Relaxed structures from a DFT study of Si on Sn's site in SnO2 (P42/mnm)

They can include metastable forms and reference structures, such as a clean host or a free molecule. Learned potentials proposed many of the starting structures, and made any amorphous part.

A periodic cell (O48SiSn23), relaxed in r2SCAN:
72
Lattice="9.5187 0 0 0 9.5187 0 0 0 9.6027" pbc="T T T"
Si 0.003 0.003 0
O 8.191 8.189 0
O 8.664 0.855 1.399
O 0.857 8.664 1.398
O 3.818 0.906 1.596
Sn 2.327 2.327 1.577
Sn 7.177 2.342 1.575
O 0.908 3.817 1.595
O 5.695 3.825 1.592
O 3.825 5.693 1.592
O 8.612 5.7 1.596
Sn 2.344 7.176 1.574
Sn 7.193 7.192 1.576
O 5.703 8.613 1.596
Sn 0.001 0 3.139
Sn 4.76 0 3.194
O 1.443 1.444 3.205
O 6.261 1.422 3.182
O 3.291 3.289 3.175
O 8.098 3.257 3.182
Sn 0.001 4.759 3.193
Sn 4.76 4.76 3.185
O 6.229 6.229 3.175
O 1.423 6.261 3.181
O 3.26 8.096 3.182
O 8.076 8.075 3.204
O 3.856 0.938 4.8
O 8.609 0.911 4.801
Sn 2.392 2.391 4.8
Sn 7.155 2.365 4.8
O 5.69 3.83 4.8
O 0.939 3.855 4.8
O 3.83 5.689 4.8
O 8.581 5.662 4.799
Sn 7.128 7.127 4.8
Sn 2.365 7.155 4.799
O 0.912 8.609 4.799
O 5.664 8.581 4.8
Sn 4.76 0 6.406
O 1.444 1.444 6.395
O 6.26 1.423 6.418
O 3.291 3.289 6.425
O 8.098 3.258 6.417
Sn 0.001 4.759 6.406
Sn 4.761 4.76 6.415
O 6.23 6.23 6.425
O 1.424 6.26 6.417
O 3.261 8.095 6.417
O 8.076 8.075 6.394
Sn 0.001 0 6.462
O 3.817 0.906 8.004
Sn 2.327 2.327 8.023
Sn 7.178 2.343 8.024
O 0.908 3.817 8.004
O 5.695 3.825 8.008
O 3.825 5.694 8.008
O 8.612 5.7 8.004
Sn 2.343 7.177 8.025
Sn 7.194 7.194 8.024
O 5.703 8.613 8.004
O 8.664 0.856 8.2
O 0.858 8.663 8.2
Sn 4.761 0 9.601
O 1.329 1.33 9.601
O 6.186 1.475 9.6
O 3.264 3.262 9.601
O 8.047 3.332 9.601
Sn 0.001 4.759 9.601
Sn 4.76 4.76 9.601
O 1.475 6.185 9.601
O 6.256 6.256 9.601
O 3.336 8.044 9.601

A periodic cell (O48SiSn23, charge +2), relaxed in r2SCAN:
72
Lattice="9.5187 0 0 0 9.5187 0 0 0 9.6027" pbc="T T T"
O 3.225 3.198 0.005
O 1.434 6.238 0.034
O 1.324 0.686 0.483
O 1.007 8.919 1.27
O 8.534 0.771 1.384
O 3.839 0.917 1.608
Sn 7.143 2.347 1.573
O 0.918 3.765 1.568
O 5.683 3.818 1.585
O 3.857 5.625 1.58
O 8.594 5.681 1.588
Sn 2.479 7.095 1.57
Sn 7.15 7.151 1.588
O 5.697 8.598 1.59
Sn 2.405 2.357 1.662
O 1.397 6.302 3.129
Sn 9.419 0.108 3.196
O 6.257 1.43 3.199
O 1.414 1.457 3.204
O 8.111 3.231 3.174
O 3.319 3.3 3.211
Sn 4.795 4.758 3.202
Sn 9.514 4.751 3.181
O 6.233 6.24 3.188
O 3.267 8.1 3.161
O 8.13 8.067 3.158
Sn 4.781 9.514 3.203
O 3.835 0.92 4.798
Sn 2.374 2.369 4.78
Sn 7.125 2.401 4.815
O 0.949 3.858 4.785
O 5.714 3.879 4.806
O 3.826 5.731 4.765
O 8.587 5.664 4.786
Sn 2.341 7.176 4.783
Sn 7.171 7.153 4.788
O 5.687 8.58 4.796
O 0.906 8.656 4.776
O 8.584 0.954 4.856
O 3.349 3.353 6.303
O 6.228 1.441 6.423
O 1.463 1.484 6.433
O 8.092 3.271 6.431
Sn 0 4.753 6.393
Sn 4.767 4.845 6.384
O 1.412 6.257 6.403
O 6.237 6.252 6.402
O 3.241 8.099 6.419
O 8.082 8.098 6.397
Sn 4.76 9.501 6.399
Sn 0.024 0.013 6.459
Sn 2.508 2.49 7.876
O 3.775 0.909 8.008
Sn 7.135 2.378 8.018
O 0.938 3.786 8.022
O 5.641 3.826 7.977
O 3.774 5.656 8.016
O 8.621 5.691 7.998
Sn 2.309 7.182 8.018
Sn 7.177 7.166 7.989
O 5.706 8.617 8.004
O 8.661 0.901 8.223
O 0.763 8.632 8.182
Si 9.257 9.443 9.509
Sn 4.763 0.002 9.598
O 6.159 1.489 9.585
O 8.043 3.324 9.599
Sn 4.798 4.758 9.581
Sn 9.512 4.756 9.601
O 6.254 6.247 9.58
O 3.348 8.032 9.586
O 8.158 8.134 9.602

A periodic cell (O48SiSn23, charge +1, atomic moments summing to 0.9 μB), relaxed in r2SCAN:
72
Lattice="9.5187 0 0 0 9.5187 0 0 0 9.6027" pbc="T T T"
Si 0.005 0.001 0.002
O 1.323 1.316 0.001
O 6.191 1.472 0.001
O 3.264 3.257 0.001
O 8.049 3.33 0.001
Sn 0.004 4.758 0
Sn 4.763 4.757 0
O 1.478 6.185 0.001
O 6.262 6.257 0.001
O 3.336 8.043 0.001
O 8.204 8.197 0.001
Sn 4.763 9.517 0.001
O 8.67 0.852 1.392
O 0.858 8.663 1.393
O 3.818 0.906 1.595
Sn 2.34 2.335 1.588
Sn 7.173 2.349 1.579
O 0.911 3.813 1.595
O 5.694 3.826 1.594
O 3.831 5.688 1.594
O 8.614 5.702 1.595
Sn 2.355 7.166 1.578
Sn 7.186 7.181 1.588
O 5.707 8.61 1.595
Sn 0.002 0 3.15
O 1.444 1.441 3.202
O 6.267 1.417 3.182
O 3.295 3.289 3.181
O 8.104 3.253 3.182
Sn 0.004 4.757 3.197
Sn 4.764 4.757 3.191
O 6.231 6.226 3.181
O 1.421 6.263 3.181
O 3.259 8.098 3.181
O 8.079 8.077 3.202
Sn 4.763 9.517 3.197
O 3.86 0.939 4.802
O 8.611 0.909 4.804
Sn 2.392 2.387 4.802
Sn 7.157 2.364 4.802
O 5.693 3.827 4.803
O 0.945 3.856 4.802
O 3.833 5.687 4.801
O 8.581 5.66 4.802
Sn 7.134 7.128 4.802
Sn 2.37 7.151 4.801
O 0.915 8.606 4.801
O 5.666 8.576 4.802
O 1.445 1.44 6.402
O 6.268 1.416 6.423
O 3.295 3.288 6.423
O 8.104 3.252 6.423
Sn 0.004 4.758 6.407
Sn 4.763 4.758 6.414
O 6.232 6.226 6.423
O 1.422 6.262 6.422
O 3.259 8.098 6.421
O 8.082 8.075 6.402
Sn 4.763 9.517 6.407
Sn 0.005 9.515 6.457
O 3.818 0.906 8.009
Sn 2.34 2.335 8.016
Sn 7.172 2.349 8.027
O 0.912 3.813 8.009
O 5.694 3.826 8.01
O 3.831 5.689 8.01
O 8.615 5.702 8.009
Sn 2.354 7.167 8.026
Sn 7.186 7.18 8.017
O 5.708 8.609 8.009
O 8.67 0.852 8.216
O 0.859 8.662 8.21

A periodic cell (O96SiSn47), relaxed in r2SCAN:
144
Lattice="-9.5187 -9.5187 0 9.5187 -9.5187 0 0 -9.5187 9.6027" pbc="T T T"
O -1.472 -15.701 0
Sn -0.004 -14.269 0
O -3.299 -12.818 0
O 1.453 -12.818 0
O -6.182 -10.992 0
O -1.453 -10.971 0
O 3.3 -10.972 0
Si -9.517 -9.517 0.001
Sn -4.75 -9.523 0
Sn 0 -9.518 0
Sn 4.75 -9.515 0
O -8.187 -8.186 0
O -3.3 -8.066 0
O 1.453 -8.066 0
O 6.182 -8.046 0
O -6.249 -6.249 0
O -1.453 -6.219 0
O 3.299 -6.22 0
Sn -4.76 -4.759 0
Sn 0.004 -4.769 0
Sn 4.759 -4.759 0
O -3.27 -3.27 0
O 1.473 -3.336 0
O -1.333 -1.333 0
O -0.86 -18.178 1.388
O -8.659 -10.378 1.388
Sn -2.348 -16.689 1.575
Sn 2.332 -16.705 1.575
O -3.824 -15.213 1.601
O 0.916 -15.212 1.591
O 3.834 -13.353 1.594
O -5.694 -13.343 1.601
O -0.918 -13.346 1.607
Sn -7.171 -11.866 1.575
Sn -2.376 -11.894 1.605
Sn 2.375 -11.893 1.605
Sn 7.187 -11.85 1.575
O -3.827 -10.436 1.607
O 0.921 -10.439 1.615
O 5.694 -10.434 1.591
O -5.694 -8.603 1.591
O -0.921 -8.598 1.616
O 3.827 -8.601 1.607
Sn -2.375 -7.144 1.605
Sn 2.376 -7.143 1.605
O -3.835 -5.684 1.594
O 0.918 -5.692 1.607
O -0.916 -3.825 1.591
Sn 0 -19.037 3.103
O -1.443 -20.48 3.191
O -3.269 -17.611 3.178
O 1.442 -17.594 3.191
O -1.426 -15.768 3.178
O -6.215 -15.734 3.203
O 3.293 -15.744 3.178
Sn -4.759 -14.278 3.188
Sn 0.005 -14.281 3.199
Sn 4.759 -14.278 3.202
O -8.092 -12.788 3.178
O -3.303 -12.822 3.203
O 1.455 -12.821 3.208
O 6.225 -12.812 3.178
O -1.455 -10.973 3.216
O 3.302 -10.973 3.208
O -6.249 -10.945 3.178
Sn -4.763 -9.514 3.199
Sn 0 -9.519 3.238
Sn 4.763 -9.523 3.199
O -3.302 -8.064 3.208
O 1.455 -8.064 3.216
O -1.455 -6.217 3.208
Sn -0.005 -4.756 3.199
O 0.919 -19.956 4.749
O -0.92 -18.118 4.749
O -5.677 -18.107 4.8
O 3.842 -18.108 4.803
Sn -7.134 -16.653 4.811
Sn -2.373 -16.665 4.788
Sn 2.384 -16.653 4.791
O -8.589 -15.195 4.799
O -3.831 -15.206 4.795
O 0.93 -15.195 4.803
O 5.688 -15.206 4.807
O -0.93 -13.361 4.8
O 3.831 -13.35 4.807
O 8.589 -13.361 4.803
O -5.687 -13.35 4.795
Sn -7.146 -11.891 4.788
Sn -2.385 -11.903 4.811
Sn 2.373 -11.891 4.814
Sn 7.134 -11.903 4.791
O -3.842 -10.448 4.799
O 5.677 -10.448 4.803
Sn -2.372 -7.146 4.814
O 0.919 -10.438 4.854
O -0.919 -8.6 4.854
Sn 0.005 -23.8 6.404
O 1.455 -22.339 6.394
O -1.455 -20.492 6.387
O 3.302 -20.492 6.394
Sn -4.763 -19.033 6.404
Sn 0 -19.037 6.364
Sn 4.763 -19.042 6.404
O -3.302 -17.582 6.394
O 1.454 -17.582 6.387
O 6.249 -17.611 6.425
O 8.092 -15.768 6.425
O -6.225 -15.744 6.425
O -1.455 -15.735 6.394
O 3.303 -15.734 6.4
Sn -4.759 -14.278 6.401
Sn -0.005 -14.275 6.404
Sn 4.759 -14.278 6.415
O -3.293 -12.812 6.425
O 1.426 -12.788 6.425
O 6.215 -12.822 6.4
O -1.443 -10.962 6.411
O 3.27 -10.945 6.425
O 1.443 -8.076 6.411
Sn 0 -9.519 6.5
O 0.916 -24.731 8.011
O -0.918 -22.864 7.996
O 3.834 -22.872 8.009
Sn -2.376 -21.413 7.998
Sn 2.375 -21.412 7.998
O -3.827 -19.955 7.996
O 0.921 -19.958 7.987
O 5.694 -19.953 8.011
O -5.694 -18.122 8.011
O -0.921 -18.116 7.987
O 3.827 -18.12 7.996
Sn -7.187 -16.706 8.027
Sn -2.375 -16.663 7.998
Sn 2.376 -16.662 7.998
Sn 7.171 -16.69 8.027
O -3.835 -15.203 8.009
O 0.918 -15.21 7.996
O 5.694 -15.213 8.002
O -0.916 -13.344 8.011
O 3.824 -13.343 8.002
Sn -2.332 -11.85 8.028
Sn 2.348 -11.866 8.027
O 8.659 -18.177 8.214
O 0.86 -10.378 8.214

A periodic cell (O96SiSn47, charge +2), relaxed in r2SCAN:
144
Lattice="-9.5187 -9.5187 0 9.5187 -9.5187 0 0 -9.5187 9.6027" pbc="T T T"
O -1.463 -15.728 0.001
Sn -0.007 -14.284 0.002
Sn 4.758 -14.27 0.004
Sn -4.739 -9.516 0.005
Sn -0.009 -9.514 0.004
O -3.32 -8.046 0.005
O -6.306 -6.319 0.011
O -1.476 -6.199 -0.001
Sn -0.01 -4.755 0.001
O 1.428 -3.259 0.043
O -1.368 -1.375 0.004
O -8.21 -8.831 0.488
O -8.514 -10.116 1.266
O -0.992 -18.268 1.386
Sn -2.391 -16.695 1.571
O 0.906 -15.292 1.574
O -3.819 -15.213 1.592
O -5.646 -13.378 1.592
O -0.911 -13.372 1.609
O 3.813 -13.383 1.597
Sn -7.031 -11.936 1.573
Sn -2.37 -11.905 1.6
Sn 2.36 -11.902 1.603
Sn 7.129 -11.879 1.589
O -3.835 -10.446 1.607
O 0.911 -10.446 1.607
O 5.684 -10.436 1.588
O -5.682 -8.592 1.61
O -0.935 -8.592 1.608
O 3.818 -8.601 1.6
Sn -2.376 -7.131 1.607
Sn 2.375 -7.132 1.586
O -3.866 -5.692 1.598
O 0.923 -5.662 1.601
O -0.945 -3.814 1.584
Sn 2.402 -16.675 1.683
O -8.122 -12.715 3.131
O -1.408 -20.492 3.16
Sn -0.094 -18.938 3.172
O -3.288 -17.611 3.19
O 1.42 -17.582 3.226
O -1.417 -15.813 3.173
O -6.209 -15.728 3.178
O 3.303 -15.734 3.243
Sn -4.736 -14.289 3.19
Sn -0.003 -14.307 3.202
Sn 4.763 -14.268 3.218
O -3.295 -12.821 3.198
O 1.449 -12.846 3.202
O 6.218 -12.803 3.196
O -1.454 -10.968 3.202
O 3.294 -10.986 3.204
O -6.252 -10.926 3.165
Sn -4.739 -9.515 3.211
Sn -0.009 -9.514 3.216
Sn 4.741 -9.524 3.194
O -3.299 -8.056 3.212
O 1.439 -8.061 3.179
O -1.463 -6.197 3.206
Sn -0.013 -4.736 3.186
O 0.895 -19.922 4.744
Sn 2.364 -7.143 4.745
Sn -2.376 -21.411 4.802
Sn 2.353 -21.385 4.781
O -0.965 -18.104 4.81
O 3.833 -18.115 4.806
Sn 2.379 -16.659 4.843
Sn 7.144 -16.651 4.814
Sn -2.405 -16.649 4.802
O -8.585 -15.179 4.782
O -3.821 -15.177 4.795
O 0.921 -15.207 4.811
O 5.686 -15.191 4.819
O -0.936 -13.367 4.797
O -5.691 -13.32 4.763
O 3.823 -13.337 4.808
O 8.593 -13.349 4.796
Sn -2.367 -11.888 4.795
Sn 2.357 -11.894 4.809
O -3.84 -10.45 4.808
O 0.921 -10.424 4.833
O 5.679 -10.445 4.793
O -0.903 -8.581 4.846
O 3.822 -8.594 4.799
O -6.183 -15.688 6.296
Sn 0 -23.805 6.395
O 1.45 -22.345 6.386
O -1.453 -20.492 6.395
O 3.296 -20.499 6.394
Sn -4.772 -19.047 6.397
Sn -0.005 -19.038 6.4
Sn 4.759 -19.041 6.409
O -3.342 -17.567 6.406
O 1.438 -17.58 6.414
O 6.255 -17.612 6.423
O 8.103 -15.777 6.43
O -1.48 -15.721 6.405
O 3.301 -15.725 6.419
Sn -0.014 -14.275 6.406
Sn 4.74 -14.251 6.413
Sn -4.745 -14.219 6.377
O -3.291 -12.798 6.407
O 1.41 -12.781 6.423
O 6.211 -12.811 6.403
O -1.456 -10.939 6.412
O 3.239 -10.932 6.431
O 1.467 -8.041 6.424
Sn 0.016 -9.508 6.464
Sn -7.019 -16.555 7.875
O 0.93 -24.788 8.022
O -0.909 -22.886 7.995
O 3.796 -22.912 8.006
Sn -2.377 -21.417 7.997
Sn 2.362 -21.415 7.997
O 0.912 -19.966 8.002
O 5.694 -19.957 8.015
O -3.836 -19.944 7.996
O -5.738 -18.118 8.022
O -0.94 -18.114 8
O 3.815 -18.123 7.993
Sn -2.389 -16.655 8.002
Sn 2.37 -16.652 8.008
Sn 7.133 -16.659 8.022
O -3.893 -15.217 8.001
O 0.918 -15.185 8.008
O 5.691 -15.193 7.983
O -0.925 -13.332 8.012
O 3.803 -13.331 8.015
Sn -2.359 -11.873 8.002
Sn 2.315 -11.857 8.028
O 8.662 -18.135 8.228
O 0.76 -10.402 8.185
Si 9.251 -19.112 9.509
O 1.456 -22.366 9.6
O -3.294 -22.344 9.597
O 6.227 -22.312 9.59
O -6.18 -20.499 9.593
O -1.456 -20.499 9.6
O 3.297 -20.514 9.602
Sn 4.727 -19.038 9.597
O 1.442 -17.574 9.601
O 6.162 -17.565 9.584
O 3.304 -15.73 9.598
Sn 4.778 -14.291 9.582

A periodic cell (O48SiSn23, charge +2), relaxed in HSE06:
72
Lattice="9.5187 0 0 0 9.5187 0 0 0 9.6027" pbc="T T T"
O 3.203 3.181 0.002
O 1.457 6.231 0.034
O 1.29 0.654 0.505
O 0.993 8.924 1.265
O 8.52 0.769 1.4
O 3.832 0.917 1.607
Sn 7.142 2.35 1.571
O 0.917 3.771 1.574
O 5.677 3.824 1.581
O 3.873 5.624 1.579
O 8.608 5.686 1.587
Sn 2.494 7.083 1.571
Sn 7.154 7.158 1.591
O 5.691 8.604 1.589
Sn 2.4 2.361 1.667
O 1.426 6.287 3.131
Sn 4.776 0 3.201
Sn 9.42 0.106 3.19
O 6.25 1.442 3.196
O 1.414 1.461 3.205
O 8.1 3.24 3.173
O 3.312 3.296 3.211
Sn 4.8 4.755 3.204
Sn 9.515 4.754 3.182
O 6.243 6.24 3.186
O 3.274 8.086 3.159
O 8.122 8.072 3.164
O 3.833 0.919 4.798
O 8.593 0.944 4.848
Sn 2.372 2.373 4.782
Sn 7.133 2.393 4.81
O 0.937 3.856 4.789
O 5.712 3.875 4.807
O 3.839 5.726 4.769
O 8.596 5.673 4.786
Sn 2.346 7.176 4.784
Sn 7.164 7.154 4.789
O 5.682 8.59 4.795
O 0.901 8.653 4.772
O 3.345 3.351 6.31
O 6.231 1.45 6.422
O 1.468 1.483 6.434
O 8.085 3.274 6.428
Sn 4.773 4.846 6.386
Sn 9.515 4.759 6.394
O 1.427 6.254 6.403
O 6.242 6.253 6.402
O 3.242 8.094 6.42
O 8.072 8.091 6.399
Sn 4.759 9.51 6.399
Sn 0.024 9.517 6.456
Sn 2.506 2.492 7.871
O 3.781 0.918 8.003
Sn 7.137 2.38 8.016
O 0.939 3.792 8.014
O 5.646 3.837 7.985
O 3.795 5.661 8.018
O 8.627 5.69 8.002
Sn 2.31 7.183 8.019
Sn 7.174 7.167 7.989
O 5.694 8.618 8.002
O 8.653 0.887 8.217
O 0.756 8.627 8.166
Si 9.246 9.442 9.508
Sn 4.759 0.006 9.597
O 6.163 1.494 9.582
O 8.045 3.319 9.596
Sn 0.001 4.754 9.601
Sn 4.805 4.764 9.58
O 6.265 6.255 9.585
O 3.339 8.033 9.589
O 8.149 8.14 9.598

A periodic cell (O48SiSn23, charge +1, net moment 1 μB), relaxed in HSE06:
72
Lattice="9.5187 0 0 0 9.5187 0 0 0 9.6027" pbc="T T T"
Si 0.006 0.003 0.001
O 1.318 1.312 0.001
O 6.195 1.471 0.001
O 3.257 3.251 0.001
O 8.049 3.325 0.001
Sn 0.004 4.757 0.001
Sn 4.763 4.758 0.001
O 1.477 6.19 0.001
O 6.27 6.265 0.001
O 3.331 8.044 0.001
O 8.211 8.205 0.001
Sn 4.762 9.517 0.001
O 8.671 0.849 1.382
O 0.854 8.666 1.379
O 3.817 0.905 1.594
Sn 2.357 2.352 1.602
Sn 7.16 2.361 1.577
O 0.911 3.813 1.594
O 5.686 3.835 1.594
O 3.841 5.68 1.594
O 8.615 5.704 1.593
Sn 2.367 7.153 1.575
Sn 7.168 7.163 1.604
O 5.709 8.61 1.593
Sn 0.003 -0.001 3.15
O 1.445 1.44 3.193
O 6.266 1.424 3.179
O 3.295 3.289 3.194
O 8.097 3.255 3.179
Sn 0.004 4.758 3.196
Sn 4.763 4.756 3.198
O 6.231 6.225 3.195
O 1.429 6.261 3.178
O 3.261 8.091 3.178
O 8.081 8.076 3.193
Sn 4.763 9.517 3.196
O 3.856 0.932 4.802
O 8.614 0.906 4.803
Sn 2.386 2.38 4.802
Sn 7.158 2.363 4.803
O 5.694 3.827 4.803
O 0.937 3.851 4.802
O 3.832 5.688 4.801
O 8.589 5.664 4.802
Sn 7.14 7.135 4.802
Sn 2.369 7.152 4.802
O 0.912 8.608 4.801
O 5.67 8.583 4.802
O 1.445 1.44 6.411
O 6.266 1.423 6.426
O 3.295 3.289 6.41
O 8.098 3.254 6.426
Sn 0.004 4.757 6.408
Sn 4.762 4.758 6.407
O 6.231 6.225 6.41
O 1.429 6.26 6.425
O 3.261 8.091 6.425
O 8.081 8.075 6.412
Sn 4.763 9.517 6.408
Sn 0.005 9.515 6.454
O 3.818 0.905 8.01
Sn 2.357 2.351 8.002
Sn 7.159 2.362 8.029
O 0.911 3.812 8.011
O 5.686 3.836 8.01
O 3.84 5.681 8.01
O 8.615 5.703 8.011
Sn 2.366 7.155 8.028
Sn 7.168 7.162 8.001
O 5.71 8.61 8.012
O 8.671 0.849 8.226
O 0.854 8.666 8.221

A periodic cell (O48SiSn23), relaxed in HSE06:
72
Lattice="9.5187 0 0 0 9.5187 0 0 0 9.6027" pbc="T T T"
Si 0.003 0.003 0
O 8.189 8.187 0
O 8.665 0.854 1.398
O 0.855 8.666 1.398
O 3.819 0.905 1.596
Sn 2.327 2.326 1.577
Sn 7.177 2.342 1.575
O 0.906 3.819 1.595
O 5.693 3.827 1.592
O 3.827 5.691 1.592
O 8.614 5.698 1.596
Sn 2.343 7.176 1.574
Sn 7.193 7.192 1.576
O 5.701 8.615 1.596
Sn 0.001 0 3.139
Sn 4.76 0 3.194
O 1.445 1.446 3.205
O 6.263 1.424 3.182
O 3.289 3.288 3.175
O 8.096 3.255 3.182
Sn 0.001 4.759 3.193
Sn 4.76 4.76 3.185
O 6.231 6.231 3.175
O 1.425 6.263 3.181
O 3.258 8.094 3.182
O 8.074 8.073 3.204
O 3.858 0.936 4.8
O 8.611 0.909 4.801
Sn 2.392 2.391 4.8
Sn 7.155 2.364 4.8
O 5.688 3.832 4.8
O 0.937 3.857 4.8
O 3.832 5.687 4.8
O 8.583 5.66 4.799
Sn 7.128 7.127 4.8
Sn 2.365 7.155 4.799
O 0.91 8.611 4.799
O 5.663 8.583 4.8
Sn 4.76 0 6.406
O 1.446 1.446 6.395
O 6.262 1.425 6.418
O 3.289 3.288 6.425
O 8.096 3.256 6.417
Sn 0.001 4.759 6.406
Sn 4.761 4.76 6.415
O 6.232 6.232 6.425
O 1.426 6.261 6.417
O 3.259 8.093 6.417
O 8.074 8.073 6.394
Sn 0.001 0 6.462
O 3.819 0.905 8.004
Sn 2.327 2.327 8.023
Sn 7.178 2.343 8.024
O 0.906 3.819 8.004
O 5.693 3.827 8.008
O 3.827 5.692 8.008
O 8.614 5.698 8.004
Sn 2.343 7.177 8.025
Sn 7.194 7.194 8.024
O 5.701 8.615 8.004
O 8.666 0.854 8.2
O 0.856 8.665 8.201
Sn 4.761 0 9.601
O 1.331 1.332 9.601
O 6.188 1.477 9.6
O 3.262 3.26 9.601
O 8.045 3.33 9.601
Sn 0.001 4.759 9.601
Sn 4.761 4.76 9.601
O 1.477 6.187 9.601
O 6.258 6.258 9.601
O 3.334 8.042 9.601

A periodic cell (O48SiSn23, charge +1, net moment 1 μB), relaxed in HSE06:
72
Lattice="9.5187 0 0 0 9.5187 0 0 0 9.6027" pbc="T T T"
Si 0.121 0.121 0
O 8.681 0.861 1.375
O 0.858 8.679 1.371
O 3.829 0.908 1.596
Sn 2.347 2.346 1.591
Sn 7.171 2.356 1.573
O 0.908 3.828 1.597
O 5.688 3.839 1.593
O 3.84 5.687 1.592
O 8.609 5.724 1.583
Sn 7.106 7.106 1.646
Sn 2.356 7.17 1.572
O 5.723 8.608 1.584
Sn 9.511 9.512 3.133
Sn 4.764 0.005 3.195
O 1.438 1.436 3.19
O 6.27 1.423 3.175
O 3.278 3.277 3.189
O 8.09 3.269 3.178
Sn 4.736 4.735 3.197
Sn 0.005 4.764 3.195
O 6.206 6.204 3.223
O 1.424 6.269 3.174
O 3.268 8.091 3.177
O 8.063 8.062 3.181
O 3.853 0.931 4.799
O 8.604 0.897 4.8
Sn 2.369 2.368 4.799
Sn 7.158 2.365 4.8
O 5.673 3.81 4.8
O 0.931 3.852 4.799
O 3.811 5.673 4.799
O 8.588 5.672 4.799
Sn 7.144 7.143 4.8
Sn 2.365 7.157 4.799
O 0.898 8.604 4.799
O 5.673 8.587 4.799
Sn 4.765 0.005 6.404
O 1.437 1.437 6.409
O 6.27 1.423 6.425
O 3.278 3.278 6.41
O 8.091 3.268 6.421
Sn 4.735 4.735 6.402
Sn 0.006 4.763 6.404
O 6.205 6.205 6.376
O 1.424 6.269 6.424
O 3.27 8.09 6.42
O 8.063 8.062 6.418
Sn 9.512 9.51 6.467
O 3.829 0.907 8.002
Sn 2.347 2.346 8.007
Sn 7.171 2.355 8.027
O 0.908 3.828 8.002
O 5.688 3.839 8.006
O 3.839 5.687 8.006
O 8.608 5.723 8.015
Sn 7.107 7.105 7.953
Sn 2.356 7.171 8.025
O 5.725 8.608 8.016
O 8.679 0.858 8.227
O 0.863 8.68 8.224
Sn 4.756 0.007 9.601
O 1.373 1.372 9.601
O 6.197 1.472 9.601
O 3.26 3.259 9.601
O 8.045 3.338 9.601
Sn 4.742 4.741 9.6
Sn 0.008 4.756 9.6
O 1.472 6.196 9.6
O 6.266 6.265 9.601
O 3.339 8.044 9.601
O 8.238 8.237 9.601

A periodic cell (O48SiSn23, charge +2), relaxed in DD-RSH-CAM:
72
Lattice="9.5187 0 0 0 9.5187 0 0 0 9.6027" pbc="T T T"
O 3.184 3.165 -0.001
O 1.467 6.223 0.031
O 1.251 0.63 0.525
O 0.966 8.924 1.272
O 8.508 0.77 1.411
O 3.828 0.911 1.605
Sn 7.139 2.346 1.575
O 0.913 3.772 1.573
O 5.677 3.825 1.577
O 3.886 5.626 1.575
O 8.617 5.692 1.587
Sn 2.5 7.073 1.571
Sn 7.155 7.163 1.591
O 5.687 8.606 1.588
Sn 2.401 2.359 1.673
O 1.439 6.276 3.133
Sn 4.777 0.001 3.2
Sn 9.417 0.105 3.194
O 6.244 1.449 3.201
O 1.414 1.462 3.206
O 8.089 3.247 3.175
O 3.311 3.296 3.211
Sn 4.804 4.754 3.204
Sn 9.514 4.753 3.183
O 6.25 6.24 3.185
O 3.276 8.08 3.159
O 8.111 8.076 3.165
O 3.831 0.914 4.795
Sn 2.372 2.375 4.782
Sn 7.132 2.396 4.814
O 0.929 3.851 4.787
O 5.711 3.877 4.805
O 3.848 5.725 4.767
O 8.604 5.678 4.786
Sn 2.349 7.172 4.783
Sn 7.164 7.155 4.789
O 0.899 8.648 4.772
O 5.682 8.594 4.795
O 8.592 0.946 4.85
O 3.347 3.356 6.302
O 1.47 1.483 6.43
O 6.233 1.452 6.423
O 8.079 3.278 6.431
Sn -0.001 4.76 6.393
Sn 4.776 4.844 6.383
O 1.434 6.254 6.403
O 6.248 6.253 6.401
O 3.242 8.09 6.419
O 8.071 8.092 6.397
Sn 4.758 9.511 6.397
Sn 0.026 9.515 6.456
Sn 2.507 2.497 7.855
O 3.794 0.924 7.999
Sn 7.136 2.379 8.018
O 0.94 3.802 8.011
O 5.65 3.84 7.986
O 3.81 5.662 8.02
O 8.63 5.692 8.001
Sn 2.314 7.179 8.019
Sn 7.176 7.172 7.987
O 5.689 8.619 8.001
O 8.65 0.878 8.222
O 0.756 8.627 8.162
Si 9.239 9.442 9.51
Sn 4.76 0.007 9.595
O 6.166 1.493 9.584
O 8.047 3.312 9.599
Sn -0.001 4.755 9.599
Sn 4.821 4.774 9.579
O 6.277 6.264 9.583
O 3.328 8.04 9.592
O 8.147 8.149 9.598

A periodic cell (O48SiSn23), relaxed in DD-RSH-CAM:
72
Lattice="9.5187 0 0 0 9.5187 0 0 0 9.6027" pbc="T T T"
Si 0.002 0.002 0
O 8.666 0.853 1.401
O 0.855 8.666 1.401
O 3.822 0.902 1.596
Sn 2.329 2.328 1.581
Sn 7.172 2.347 1.57
O 0.904 3.822 1.596
O 5.686 3.835 1.592
O 3.835 5.684 1.591
O 8.617 5.697 1.596
Sn 2.348 7.171 1.57
Sn 7.192 7.192 1.58
O 5.698 8.616 1.596
Sn 0.001 0 3.14
Sn 4.76 0 3.193
O 1.445 1.445 3.2
O 6.259 1.433 3.18
O 3.286 3.285 3.184
O 8.087 3.26 3.18
Sn 0.001 4.759 3.193
Sn 4.76 4.759 3.185
O 6.234 6.234 3.184
O 1.434 6.259 3.18
O 3.261 8.085 3.181
O 8.075 8.074 3.201
O 3.857 0.93 4.799
O 8.609 0.91 4.8
Sn 2.387 2.386 4.8
Sn 7.155 2.365 4.8
O 5.686 3.834 4.8
O 0.931 3.856 4.8
O 3.835 5.685 4.799
O 8.589 5.662 4.8
Sn 7.134 7.133 4.8
Sn 2.366 7.154 4.8
O 0.912 8.609 4.8
O 5.664 8.589 4.8
Sn 4.76 0 6.406
O 1.446 1.445 6.399
O 6.259 1.434 6.419
O 3.286 3.285 6.415
O 8.086 3.26 6.419
Sn 0.001 4.759 6.407
Sn 4.76 4.759 6.414
O 6.234 6.234 6.415
O 1.433 6.259 6.419
O 3.261 8.086 6.419
O 8.075 8.074 6.399
Sn 0.001 0.001 6.46
O 3.822 0.902 8.004
Sn 2.329 2.328 8.019
Sn 7.173 2.347 8.03
O 0.904 3.821 8.004
O 5.686 3.834 8.008
O 3.835 5.684 8.008
O 8.617 5.697 8.003
Sn 2.348 7.171 8.029
Sn 7.192 7.191 8.019
O 5.698 8.617 8.004
O 8.666 0.853 8.198
O 0.855 8.665 8.197
Sn 4.76 0 9.601
O 1.337 1.337 9.601
O 6.193 1.474 9.601
O 3.253 3.252 9.601
O 8.047 3.326 9.601
Sn 0.001 4.76 9.601
Sn 4.76 4.759 9.601
O 1.474 6.193 9.601
O 6.266 6.266 9.601
O 3.328 8.045 9.601
O 8.182 8.18 9.601
